Relaxed structures from a DFT study of P on Zn's site in ZnTe (F-43m)

They can include metastable forms and reference structures, such as a clean host or a free molecule. Learned potentials proposed many of the starting structures, and made any amorphous part.

A periodic cell (PTe64Zn63, charge -3), relaxed in r2SCAN+rVV10:
128
Lattice="-12.1628 0 12.1628 0 12.1628 12.1628 -12.1628 12.1628 0" pbc="T T T"
Zn -3.041 6.079 3.039
Zn -6.135 3.095 3.072
Zn -3.355 0.358 3.345
Te -10.69 10.643 4.445
Te -4.587 4.597 4.588
Te -7.618 7.616 4.561
Te -13.68 13.818 4.618
Zn -9.191 9.164 6.029
Zn -12.201 12.132 5.997
Zn -9.175 3.047 6.129
Zn -3.07 3.093 6.133
Zn -6.111 6.121 6.108
Zn -6.092 12.166 6.088
Zn -12.168 18.224 6.075
Zn -6.253 0.04 6.248
Te -7.622 4.578 7.619
Te -10.664 7.603 7.574
Te -4.559 7.613 7.614
Te -13.711 10.638 7.564
Te -7.603 10.615 7.6
Te -10.645 13.636 7.556
Te -16.764 13.712 7.636
Te -13.686 16.729 7.63
Zn -9.15 6.118 9.134
Zn -12.174 9.136 9.086
Zn -15.218 12.158 9.1
Zn -9.111 12.164 9.111
Zn -12.144 15.164 9.088
Zn -15.239 18.219 9.138
Zn -6.132 3.048 9.171
Zn -6.035 9.154 9.18
Te -10.643 4.559 10.639
Te -13.686 7.607 10.633
Te -16.739 10.642 10.635
Te -10.64 10.636 10.639
Te -7.555 13.636 10.645
Te -13.69 13.674 10.632
Te -10.613 16.665 10.612
Te -13.625 19.666 10.562
Te -7.586 7.596 10.653
Te -4.451 10.648 10.674
Te -19.821 13.695 10.668
Te -16.76 16.715 10.666
Zn -2.328 9.581 11.91
Zn -9.087 15.165 12.142
Zn -12.136 18.203 12.141
Zn -12.159 6.076 12.153
Zn -15.212 9.124 12.152
Zn -9.089 9.131 12.167
Zn -5.994 12.134 12.206
Zn -18.294 12.159 12.156
Zn -12.16 12.165 12.154
Zn -15.204 15.214 12.167
Zn -6.07 18.224 12.16
Zn -21.387 15.158 12.267
Zn -18.256 18.232 12.263
P -12.778 22.951 12.827
Te -22.96 13.579 13.547
Te -10.55 19.663 13.621
Te -16.685 19.782 13.571
Te -13.684 4.569 13.684
Te -16.731 7.603 13.686
Te -10.637 7.605 13.683
Te -19.812 10.639 13.668
Te -13.687 10.642 13.684
Te -7.568 10.637 13.708
Te -16.736 13.674 13.673
Te -10.639 13.679 13.684
Te -4.621 13.832 13.673
Te -19.805 16.692 13.697
Te -13.691 16.728 13.687
Te -7.621 16.728 13.682
Zn -12.012 21.64 14.566
Te -14.653 22.554 14.575
Zn -21.377 12.276 15.125
Zn -24.243 15.171 15.115
Zn -18.274 9.15 15.18
Zn -12.157 9.122 15.207
Zn -15.213 12.176 15.209
Zn -9.107 12.161 15.208
Zn -18.247 15.215 15.21
Zn -12.173 15.216 15.201
Zn -21.279 18.244 15.223
Zn -9.131 18.216 15.232
Zn -15.227 18.346 15.196
Zn -18.138 21.245 15.177
Te -13.579 19.794 16.636
Te -13.687 7.603 16.731
Te -16.726 10.634 16.726
Te -10.642 10.646 16.73
Te -19.763 13.662 16.702
Te -13.677 13.675 16.731
Te -22.811 16.714 16.719
Te -16.706 16.728 16.703
Te -19.743 19.766 16.71
Te -7.641 13.71 16.76
Te -10.665 16.717 16.753
Te -16.946 22.85 16.936
Zn -15.171 21.262 18.111
Zn -21.276 15.186 18.22
Zn -15.208 15.221 18.241
Zn -18.234 18.233 18.229
Zn -12.261 18.254 18.221
Zn -21.268 21.272 18.227
Zn -15.178 9.153 18.273
Zn -12.163 12.159 18.289
Te -19.751 16.695 19.75
Te -22.782 19.728 19.728
Te -16.705 19.773 19.722
Te -13.664 10.637 19.815
Te -16.704 13.668 19.754
Te -10.673 13.693 19.814
Te -13.688 16.71 19.785
Te -19.867 22.795 19.861
Zn -18.221 15.188 21.273
Zn -21.269 18.221 21.265
Zn -15.224 18.251 21.261
Zn -24.219 21.269 21.309
Zn -18.233 21.267 21.251
Zn -15.13 12.282 21.363
Zn -12.274 15.164 21.375
Zn -21.386 24.286 21.381
Te -16.712 16.716 22.802
Te -19.724 19.726 22.775
Te -22.869 22.825 22.877
Te -13.546 13.576 22.951
Zn -15.109 15.174 24.234
Zn -21.297 21.27 24.222

A periodic cell (PTe64Zn63, charge -2, net moment 1 μB), relaxed in r2SCAN+rVV10:
128
Lattice="-12.1628 0 12.1628 0 12.1628 12.1628 -12.1628 12.1628 0" pbc="T T T"
Zn -6.06 6.045 0.016
Zn -11.842 9.826 2.33
Zn -3.046 6.085 3.043
Zn -6.129 3.083 3.066
Zn -9.168 6.112 3.072
Zn -3.231 0.177 3.227
Te -10.649 10.7 4.502
Te -4.585 4.593 4.584
Te -7.615 7.628 4.563
Te -13.7 13.764 4.601
Zn -9.159 3.072 6.096
Zn -3.07 3.083 6.128
Zn -0.022 6.044 6.059
Zn -6.107 6.117 6.105
Zn -9.174 9.139 6.056
Zn -12.208 12.161 6.051
Zn -6.097 12.16 6.089
Zn -9.135 15.196 6.072
Zn -6.18 0.01 6.176
Te -7.622 4.585 7.619
Te -10.673 7.603 7.59
Te -4.564 7.628 7.614
Te -13.712 10.632 7.58
Te -7.614 10.631 7.612
Te -16.756 13.702 7.633
Te -10.661 13.67 7.593
Te -13.707 16.749 7.645
Zn -9.132 0.1 9.129
Zn -9.151 6.121 9.141
Zn -18.231 9.123 9.109
Zn -12.178 9.137 9.106
Zn -15.206 12.167 9.11
Zn -9.129 12.173 9.123
Zn -12.162 15.204 9.12
Zn -6.084 15.2 9.122
Zn -9.121 18.226 9.114
Zn -6.101 3.072 9.156
Zn -3.075 6.115 9.171
Zn -6.058 9.139 9.17
Te -10.656 4.567 10.647
Te -13.692 7.608 10.642
Te -10.648 10.643 10.644
Te -16.731 10.653 10.645
Te -4.503 10.699 10.646
Te -13.689 13.686 10.643
Te -10.648 16.724 10.646
Te -13.663 19.789 10.632
Te -7.597 7.602 10.664
Te -19.789 13.728 10.685
Te -7.597 13.672 10.654
Te -16.752 16.742 10.675
Zn -2.312 9.854 11.826
Zn -12.176 6.079 12.17
Zn -15.209 9.129 12.158
Zn -9.111 9.136 12.172
Zn -18.268 12.171 12.166
Zn -12.163 12.173 12.161
Zn -6.054 12.164 12.2
Zn -15.195 15.237 12.171
Zn -9.123 15.204 12.159
Zn -12.175 18.265 12.17
Zn -21.408 15.163 12.257
Zn -18.292 18.223 12.275
P -12.37 22.981 12.381
Te -22.954 13.565 13.573
Te -16.725 19.763 13.588
Te -13.697 4.564 13.689
Te -16.731 7.609 13.687
Te -10.646 7.607 13.688
Te -13.69 10.649 13.687
Te -7.583 10.635 13.705
Te -19.8 10.661 13.679
Te -16.728 13.696 13.68
Te -10.645 13.687 13.687
Te -4.603 13.765 13.696
Te -19.836 16.681 13.715
Te -7.644 16.749 13.703
Te -13.71 16.767 13.704
Te -10.629 19.784 13.657
Te -14.421 22.352 14.41
Zn -24.282 15.155 15.125
Zn -12.161 9.128 15.205
Zn -18.266 9.155 15.183
Zn -15.211 12.186 15.208
Zn -9.113 12.167 15.202
Zn -21.336 12.303 15.16
Zn -18.251 15.228 15.217
Zn -12.178 15.238 15.189
Zn -21.3 18.245 15.232
Zn -15.252 18.376 15.235
Zn -18.177 21.215 15.169
Te -13.69 7.609 16.729
Te -16.726 10.643 16.724
Te -10.649 10.655 16.729
Te -19.757 13.688 16.732
Te -13.683 13.696 16.724
Te -22.833 16.693 16.713
Te -16.726 16.737 16.718
Te -10.678 16.741 16.746
Te -19.763 19.765 16.724
Te -13.599 19.756 16.713
Te -7.635 13.703 16.752
Te -16.863 22.809 16.861
Zn -9.118 9.122 18.228
Zn -15.226 15.23 18.239
Zn -18.251 18.237 18.243
Zn -15.174 21.214 18.168
Zn -15.185 9.156 18.264
Zn -12.17 12.173 18.265
Zn -12.278 18.225 18.279
Te -16.739 13.693 19.745
Te -22.784 19.704 19.701
Te -13.683 10.665 19.798
Te -10.687 13.728 19.786
Te -19.771 16.703 19.759
Te -13.723 16.685 19.824
Te -16.728 19.764 19.758
Te -19.833 22.803 19.828
Zn -24.28 21.217 21.209
Zn -15.171 12.309 21.329
Zn -15.236 18.246 21.293
Zn -12.267 15.166 21.394
Te -22.686 22.695 22.688
Te -16.719 16.694 22.822
Te -19.7 19.701 22.774
Te -13.579 13.569 22.945
Zn -15.135 15.157 24.267
Zn -21.206 21.211 24.273

A periodic cell (PTe64Zn63, net moment 1 μB), relaxed in r2SCAN+rVV10:
128
Lattice="-12.1628 0 12.1628 0 12.1628 12.1628 -12.1628 12.1628 0" pbc="T T T"
Zn -6.073 6.074 0
Zn -3.059 3.078 0.066
Zn -6.101 3.066 3.05
Zn -9.133 6.114 3.032
Zn -3.04 6.086 3.045
Zn -12.162 9.117 3.08
Zn -3.115 0.069 3.155
Te -4.562 4.567 4.567
Te -7.603 7.605 4.562
Te -10.642 10.65 4.563
Te -13.672 13.714 4.585
Zn -0.004 6.054 6.049
Zn -6.082 0.005 6.082
Zn -9.117 3.064 6.066
Zn -3.038 3.067 6.104
Zn -12.163 6.073 6.091
Zn -6.078 6.095 6.087
Zn -15.199 9.114 6.093
Zn -9.128 9.126 6.079
Zn -6.112 12.149 6.052
Zn -12.169 12.164 6.085
Te -7.598 4.566 7.602
Te -10.644 7.598 7.604
Te -4.555 7.61 7.609
Te -13.684 10.641 7.606
Te -7.607 10.64 7.606
Te -16.726 13.686 7.602
Te -10.644 13.687 7.605
Te -13.684 16.746 7.621
Zn -9.009 0.065 9.051
Zn -12.101 3.075 9.11
Zn -6.061 3.066 9.127
Zn -15.196 6.075 9.13
Zn -9.121 6.084 9.125
Zn -3.016 6.133 9.15
Zn -18.233 9.114 9.126
Zn -12.162 9.125 9.123
Zn -6.078 9.13 9.128
Zn -15.205 12.168 9.122
Zn -9.126 12.169 9.124
Zn -3.08 12.16 9.085
Zn -12.161 15.212 9.123
Zn -6.088 15.198 9.117
Zn -9.125 18.241 9.117
Te -13.681 7.601 10.645
Te -7.602 7.605 10.644
Te -16.721 10.641 10.642
Te -10.643 10.643 10.646
Te -13.683 13.688 10.644
Te -7.605 13.687 10.65
Te -16.707 16.746 10.644
Te -10.645 16.733 10.648
Te -10.622 4.563 10.666
Te -4.558 10.647 10.654
Te -19.742 13.714 10.655
Te -13.662 19.824 10.665
P -0.381 11.741 11.788
Zn -12.166 6.085 12.163
Zn -6.117 6.053 12.162
Zn -21.246 9.116 12.164
Zn -15.203 9.125 12.164
Zn -9.123 9.124 12.166
Zn -18.241 12.163 12.159
Zn -12.163 12.171 12.163
Zn -6.086 12.168 12.166
Zn -21.333 15.145 12.216
Zn -15.203 15.212 12.165
Zn -9.126 15.214 12.165
Zn -12.167 18.264 12.16
Zn -15.252 21.266 12.201
Te -22.907 13.584 13.582
Te -13.663 4.564 13.707
Te -16.723 7.599 13.683
Te -10.642 7.602 13.685
Te -13.68 10.643 13.684
Te -7.602 10.644 13.685
Te -19.764 10.65 13.685
Te -16.721 13.687 13.683
Te -10.641 13.685 13.686
Te -4.58 13.693 13.703
Te -19.786 16.7 13.683
Te -13.679 16.732 13.681
Te -7.612 16.738 13.687
Te -16.764 19.727 13.69
Te -10.652 19.796 13.675
Te -13.858 22.741 13.858
Zn -21.344 12.197 15.145
Zn -18.247 9.126 15.198
Zn -12.16 9.125 15.203
Zn -6.092 9.116 15.2
Zn -15.202 12.169 15.201
Zn -9.122 12.166 15.205
Zn -24.274 15.146 15.157
Zn -18.253 15.2 15.207
Zn -12.162 15.213 15.2
Zn -21.287 18.237 15.203
Zn -15.21 18.241 15.201
Te -13.682 7.606 16.725
Te -16.72 10.64 16.72
Te -10.641 10.645 16.725
Te -19.788 13.669 16.701
Te -13.677 13.686 16.722
Te -7.604 13.687 16.724
Te -22.808 16.701 16.705
Te -16.725 16.721 16.724
Te -10.64 16.737 16.715
Te -13.69 19.744 16.738
Te -19.766 19.759 16.723
Te -16.748 22.786 16.753
Zn -15.198 9.131 18.249
Zn -9.127 9.116 18.235
Zn -12.159 12.168 18.243
Zn -21.283 15.201 18.236
Zn -15.208 15.198 18.238
Zn -18.246 18.24 18.243
Te -16.755 13.676 19.733
Te -22.8 19.727 19.726
Te -19.737 22.786 19.741
Te -13.672 10.648 19.77
Te -10.625 13.691 19.751
Te -19.765 16.721 19.764
Te -13.679 16.71 19.769
Te -16.718 19.75 19.771
Zn -24.287 21.268 21.239
Te -22.629 22.739 22.635
Te -13.756 13.757 22.74
Te -16.722 16.711 22.809
Te -19.751 19.744 22.798

A periodic cell (PTe27Zn26, charge +1), relaxed in r2SCAN+rVV10:
54
Lattice="9.1221 0 -9.1221 0 9.1221 -9.1221 9.1221 9.1221 0" pbc="T T T"
Zn 12.183 12.197 -18.195
Zn 15.253 15.262 -18.139
Te 16.83 16.83 -16.832
Te 10.556 10.568 -16.731
Te 13.686 13.69 -16.691
Zn 18.139 15.263 -15.253
Zn 15.266 18.15 -15.263
Te 10.607 7.56 -13.68
Te 7.553 10.603 -13.664
Te 13.676 10.627 -13.679
Te 10.629 13.661 -13.671
Te 16.688 13.693 -13.689
Te 13.704 16.691 -13.707
Zn 12.159 6.09 -12.155
Zn 3.107 9.121 -12.223
Zn 9.126 9.126 -12.167
Zn 18.204 12.208 -12.187
Zn 6.073 6.083 -12.144
Zn 12.138 12.133 -12.142
Te 10.659 16.717 -10.653
Te 10.633 4.551 -10.631
Te 7.601 7.596 -10.649
Te 13.68 7.564 -10.609
Te 4.554 10.641 -10.627
Te 10.629 10.621 -10.633
Te 16.728 10.591 -10.573
Te 7.57 13.676 -10.604
Te 13.665 13.657 -10.631
Zn 9.14 6.113 -9.138
Zn 6.11 9.144 -9.14
Zn 12.165 9.126 -9.127
Zn 9.125 12.165 -9.126
Zn 6.004 3.082 -8.975
Zn 3.058 6.029 -9.008
Te 7.596 4.598 -7.603
Te 4.595 7.594 -7.614
Te 10.648 7.596 -7.601
Te 7.599 10.646 -7.6
Te 13.66 10.599 -7.554
Te 10.599 13.67 -7.567
Zn 3.029 3.05 -6.072
Zn 6.053 6.069 -6.051
Zn 12.146 6.083 -6.075
Zn 9.141 9.144 -6.109
Zn 6.08 12.16 -6.079
Zn 8.972 3.089 -6.007
Zn 3.073 9.002 -6.043
Te 7.61 7.597 -4.596
Te 10.627 10.639 -4.554
Te 4.546 4.547 -4.546
Zn 9.015 6.042 -3.056
Zn 6.05 9.013 -3.065
Zn 6.076 3.052 -3.025
P 0.928 0.916 -0.928

A periodic cell (PTe64Zn63, charge -1, net moment 2 μB), relaxed in r2SCAN+rVV10:
128
Lattice="-12.1628 0 12.1628 0 12.1628 12.1628 -12.1628 12.1628 0" pbc="T T T"
Zn -6.109 3.093 3.042
Zn -9.167 6.167 3.003
Zn -3.197 0.149 3.192
Te -4.569 4.589 4.571
Te -7.612 7.632 4.557
Te -10.662 10.659 4.555
Te -13.684 13.742 4.592
Zn -6.081 0.02 6.082
Zn -9.126 3.089 6.058
Zn -3.039 3.093 6.11
Zn -6.084 6.127 6.086
Zn -15.209 9.113 6.097
Zn -9.15 9.145 6.077
Zn -12.181 12.175 6.075
Zn -6.083 12.16 6.084
Te -7.596 4.585 7.598
Te -10.648 7.595 7.607
Te -4.555 7.631 7.615
Te -13.687 10.644 7.606
Te -7.613 10.643 7.609
Te -16.723 13.706 7.605
Te -10.652 13.69 7.606
Te -13.687 16.769 7.633
Zn -8.969 0.135 8.97
Zn -6.055 3.091 9.127
Zn -9.144 6.066 9.139
Zn -18.231 9.112 9.119
Zn -12.169 9.121 9.124
Zn -6.087 9.14 9.144
Zn -15.21 12.173 9.119
Zn -9.126 12.176 9.125
Zn -12.165 15.227 9.124
Zn -2.998 6.175 9.171
Te -10.655 4.532 10.648
Te -13.684 7.594 10.644
Te -7.611 7.592 10.647
Te -16.723 10.644 10.642
Te -10.645 10.644 10.645
Te -19.736 13.739 10.643
Te -13.684 13.689 10.643
Te -16.697 16.767 10.644
Te -4.566 10.655 10.657
Te -7.606 13.69 10.653
Te -10.655 16.747 10.656
Te -13.654 19.874 10.675
Zn -18.192 6.034 12.157
Zn -12.165 6.058 12.164
Zn -15.204 9.121 12.158
Zn -9.126 9.121 12.169
Zn -3.132 9.108 12.227
Zn -18.255 12.174 12.15
Zn -12.164 12.173 12.164
Zn -6.078 12.174 12.181
Zn -21.375 15.132 12.218
Zn -15.203 15.224 12.164
Zn -9.124 15.226 12.166
Zn -18.301 18.194 12.172
Zn -12.164 18.308 12.169
P -12.078 23.168 12.29
Te -22.918 13.548 13.574
Te -13.68 4.535 13.678
Te -16.721 7.597 13.682
Te -10.644 7.594 13.684
Te -13.682 10.644 13.683
Te -7.606 10.643 13.688
Te -19.774 10.658 13.671
Te -16.722 13.689 13.677
Te -10.642 13.689 13.685
Te -4.595 13.742 13.683
Te -19.805 16.672 13.682
Te -13.674 16.745 13.676
Te -7.629 16.767 13.688
Te -16.791 19.691 13.702
Te -10.668 19.868 13.661
Te -14.03 22.695 14.011
Zn -21.348 12.22 15.146
Zn -24.268 15.136 15.118
Zn -15.189 6.071 15.189
Zn -18.252 9.144 15.185
Zn -12.159 9.121 15.203
Zn -6.097 9.113 15.209
Zn -15.203 12.175 15.203
Zn -9.119 12.172 15.211
Zn -18.268 15.187 15.207
Zn -12.164 15.223 15.204
Zn -21.293 18.219 15.199
Zn -15.222 18.222 15.222
Zn -12.236 21.274 15.282
Te -13.681 7.596 16.722
Te -16.719 10.643 16.719
Te -10.641 10.643 16.724
Te -19.776 13.649 16.718
Te -13.676 13.687 16.723
Te -7.603 13.705 16.725
Te -22.811 16.677 16.693
Te -16.734 16.688 16.736
Te -10.642 16.762 16.702
Te -19.771 19.739 16.72
Te -13.7 19.691 16.791
Te -16.773 22.791 16.774
Zn -12.158 6.039 18.199
Zn -9.12 9.112 18.232
Zn -21.283 15.191 18.227
Zn -18.246 18.227 18.247
Zn -15.187 9.142 18.25
Zn -12.15 12.172 18.255
Zn -15.208 15.185 18.269
Zn -12.173 18.189 18.303
Te -10.643 13.736 19.738
Te -22.79 19.699 19.709
Te -19.712 22.788 19.714
Te -13.675 10.656 19.77
Te -16.713 13.645 19.782
Te -19.757 16.692 19.762
Te -13.678 16.66 19.812
Te -16.718 19.738 19.772
Zn -12.094 9.121 21.21
Zn -18.223 15.189 21.286
Zn -21.272 18.227 21.274
Zn -15.198 18.215 21.291
Zn -15.143 12.214 21.357
Zn -12.23 15.102 21.392
Te -22.493 22.717 22.483
Te -16.682 16.668 22.815
Te -19.703 19.697 22.793
Te -13.549 13.495 22.95
Zn -15.103 15.113 24.263
Zn -21.214 21.283 24.253

A periodic cell (PTe64Zn63, charge -3), relaxed in r2SCAN+rVV10:
128
Lattice="-12.1628 0 12.1628 0 12.1628 12.1628 -12.1628 12.1628 0" pbc="T T T"
Zn -9.856 9.632 0.243
Zn -2.951 0.008 2.949
Zn -6.042 3.054 2.99
Te -4.543 4.583 4.537
Te -7.604 7.623 4.542
Te -10.652 10.655 4.504
Te -13.646 13.718 4.506
Zn -5.939 0.019 5.934
Zn -9.096 3.084 6.033
Zn -2.994 3.054 6.035
Zn -6.058 6.121 6.05
Zn -9.148 9.162 6.045
Zn -12.158 12.177 6.029
Te -7.577 4.596 7.575
Te -10.639 7.612 7.592
Te -4.55 7.618 7.6
Te -7.6 10.639 7.599
Te -13.681 10.658 7.582
Te -16.687 13.707 7.56
Te -10.645 13.685 7.592
Te -13.658 16.723 7.566
Zn -8.864 0.285 8.862
Zn -6.034 3.082 9.089
Zn -9.121 6.087 9.119
Zn -3.026 6.062 9.089
Zn -12.174 9.132 9.111
Zn -6.048 9.161 9.144
Zn -15.221 12.163 9.114
Zn -9.115 12.183 9.112
Zn -12.156 15.224 9.122
Zn -0.28 9.65 9.873
Te -10.637 4.578 10.637
Te -13.69 7.615 10.636
Te -7.593 7.612 10.638
Te -16.759 10.639 10.612
Te -10.638 10.648 10.637
Te -4.511 10.657 10.649
Te -13.687 13.682 10.638
Te -7.594 13.686 10.643
Te -19.714 13.804 10.64
Te -16.702 16.728 10.634
Te -10.628 16.737 10.624
Te -13.752 19.686 10.685
P -11.644 23.02 11.647
Zn -15.233 9.144 12.147
Zn -18.319 12.14 12.124
Zn -12.166 6.084 12.162
Zn -9.115 9.13 12.171
Zn -12.169 12.169 12.167
Zn -6.035 12.177 12.157
Zn -21.363 15.181 12.237
Zn -15.227 15.18 12.175
Zn -9.126 15.224 12.152
Zn -18.252 18.226 12.157
Zn -12.174 18.221 12.172
Zn -15.198 21.265 12.243
Te -22.93 13.606 13.536
Te -19.876 10.658 13.643
Te -4.51 13.718 13.644
Te -13.649 22.805 13.645
Te -13.685 4.572 13.68
Te -16.747 7.611 13.657
Te -10.639 7.614 13.687
Te -13.686 10.641 13.685
Te -7.586 10.656 13.679
Te -16.759 13.648 13.674
Te -10.639 13.682 13.686
Te -19.767 16.719 13.676
Te -13.701 16.685 13.698
Te -7.572 16.727 13.654
Te -16.758 19.731 13.701
Te -10.686 19.689 13.746
Zn -18.296 9.165 15.135
Zn -21.349 12.3 15.115
Zn -24.206 15.189 15.1
Zn -15.186 6.13 15.175
Zn -12.151 9.142 15.232
Zn -15.213 12.17 15.211
Zn -9.118 12.162 15.219
Zn -18.257 15.198 15.204
Zn -12.181 15.18 15.224
Zn -15.213 18.231 15.21
Zn -9.095 18.227 15.185
Zn -21.257 18.258 15.208
Zn -18.246 21.283 15.216
Zn -12.247 21.264 15.192
Te -16.629 22.812 16.625
Te -13.665 7.608 16.74
Te -16.726 10.626 16.721
Te -19.768 13.68 16.724
Te -7.566 13.708 16.686
Te -22.777 16.712 16.685
Te -16.729 16.706 16.727
Te -10.639 16.729 16.7
Te -19.765 19.774 16.737
Te -10.617 10.64 16.758
Te -13.676 13.647 16.759
Te -13.704 19.731 16.756
Zn -18.237 12.173 18.233
Zn -21.272 15.225 18.235
Zn -24.222 18.244 18.233
Zn -18.252 18.239 18.247
Zn -15.221 21.284 18.242
Zn -15.148 9.16 18.289
Zn -12.128 12.14 18.322
Zn -15.206 15.2 18.255
Zn -12.161 18.228 18.251
Zn -21.311 21.234 18.343
Te -19.582 22.837 19.574
Te -10.646 13.807 19.716
Te -16.727 13.682 19.765
Te -19.776 16.734 19.768
Te -13.677 16.719 19.767
Te -22.902 19.783 19.801
Te -16.743 19.777 19.762
Te -13.653 10.655 19.872
Zn -15.122 12.301 21.342
Zn -18.244 15.228 21.264
Zn -15.213 18.259 21.253
Zn -21.268 18.36 21.255
Zn -18.352 21.238 21.304
Zn -12.243 15.18 21.368
Te -21.969 22.489 21.943
Te -16.696 16.717 22.773
Te -13.547 13.604 22.931
Te -19.815 19.787 22.893
Zn -15.114 15.192 24.199
Zn -18.246 18.252 24.216

A periodic cell (PTe27Zn26, charge -3), relaxed in r2SCAN+rVV10 with forces of up to 0.14 eV/Å left:
54
Lattice="9.1221 0 -9.1221 0 9.1221 -9.1221 9.1221 9.1221 0" pbc="T T T"
Zn 12.142 12.162 -18.136
Zn 15.259 15.307 -18.14
Te 10.549 10.576 -16.805
Te 16.84 16.836 -16.81
Te 13.717 13.699 -16.713
Zn 15.206 18.047 -15.273
Zn 12.155 9.248 -15.229
Zn 15.224 12.182 -15.182
Zn 18.116 15.268 -15.203
Zn 12.225 15.2 -15.127
Te 10.615 13.449 -13.905
Te 10.635 7.635 -13.69
Te 7.526 10.604 -13.703
Te 13.716 10.647 -13.658
Te 13.669 16.798 -13.677
Te 16.701 13.701 -13.647
Zn 9.1 9.162 -12.155
Zn 12.233 12.254 -12.157
Zn 15.074 15.181 -12.187
Zn 12.13 6.149 -12.111
Zn 18.127 12.15 -12.096
Zn 15.266 9.242 -12.049
Te 11.136 15.911 -11.476
Te 7.579 7.588 -10.66
Te 10.634 4.563 -10.615
Te 13.683 7.64 -10.599
Te 4.583 10.679 -10.598
Te 10.648 10.677 -10.647
Te 7.558 13.693 -10.637
Te 13.685 13.685 -10.553
Te 16.852 10.557 -10.496
P 10.253 17.647 -9.7
Zn 15.211 12.1 -9.302
Zn 9.096 6.099 -9.093
Zn 6.115 9.15 -9.11
Zn 12.148 9.176 -9.066
Zn 9.158 12.243 -9.126
Zn 2.421 6.862 -8.79
Te 7.536 4.544 -7.631
Te 4.599 7.649 -7.57
Te 10.645 7.587 -7.559
Te 7.663 10.661 -7.578
Te 13.693 10.663 -7.57
Te 10.624 13.783 -7.572
Zn 9.026 2.901 -6.214
Zn 3.034 3.068 -6.064
Zn 6.078 6.088 -6.087
Zn 9.158 9.126 -6.001
Te 4.537 4.597 -4.526
Te 7.552 7.617 -4.544
Te 10.643 10.658 -4.46
Zn 9.005 5.846 -3.289
Zn 6.075 3.039 -3.047
Zn 2.411 0.338 -2.237

A periodic cell (PTe27Zn26, charge -3), relaxed in r2SCAN+rVV10 with forces of up to 0.14 eV/Å left:
54
Lattice="9.1221 0 -9.1221 0 9.1221 -9.1221 9.1221 9.1221 0" pbc="T T T"
Zn 12.094 12.08 -18.149
Zn 15.262 15.222 -18.111
Te 10.479 10.497 -16.865
Te 16.82 16.8 -16.782
Te 13.736 13.57 -16.712
Zn 12.092 9.278 -15.254
Zn 6.176 9.018 -15.192
Zn 9.236 12.06 -15.225
Zn 12.238 15.128 -15.198
Zn 18.068 15.196 -15.178
Zn 15.223 12.091 -15.099
Te 10.643 7.572 -13.701
Te 13.764 10.439 -13.67
Te 10.739 13.573 -13.68
Te 13.792 16.602 -13.668
Te 7.623 10.621 -13.645
Te 16.854 13.514 -13.601
Zn 12.352 12.08 -12.158
Zn 9.281 15.185 -12.195
Zn 12.228 18.123 -12.192
Zn 12.147 6.105 -12.104
Zn 9.163 9.08 -12.147
Zn 6.118 12.171 -12.118
Zn 15.257 15.005 -12.107
Te 15.639 11.6 -10.806
Te 10.627 4.434 -10.675
Te 10.514 16.889 -10.685
Te 7.617 7.529 -10.63
Te 13.804 7.578 -10.638
Te 4.572 10.61 -10.647
Te 10.7 10.614 -10.632
Te 7.655 13.707 -10.638
Te 13.399 13.928 -10.542
Zn 9.15 5.985 -9.142
Zn 2.781 6.336 -9.104
Zn 6.096 9.099 -9.115
Zn 12.289 9.128 -9.144
Zn 9.168 12.17 -9.121
Zn 5.737 3.415 -8.672
Te 10.745 7.511 -7.669
Te 4.518 7.634 -7.59
Te 7.653 10.603 -7.609
Te 10.603 13.729 -7.567
Te 7.653 4.607 -7.452
Te 13.649 10.613 -7.443
Zn 9.22 9.052 -6.151
Zn 3.014 3.094 -6.062
Zn 6.037 6.13 -6.069
Te 7.712 7.49 -4.668
Te 10.757 10.553 -4.646
Te 4.566 4.57 -4.525
Zn 6.658 8.977 -2.764
Zn 9.188 11.601 -2.814
P 8.38 9.875 -1.515
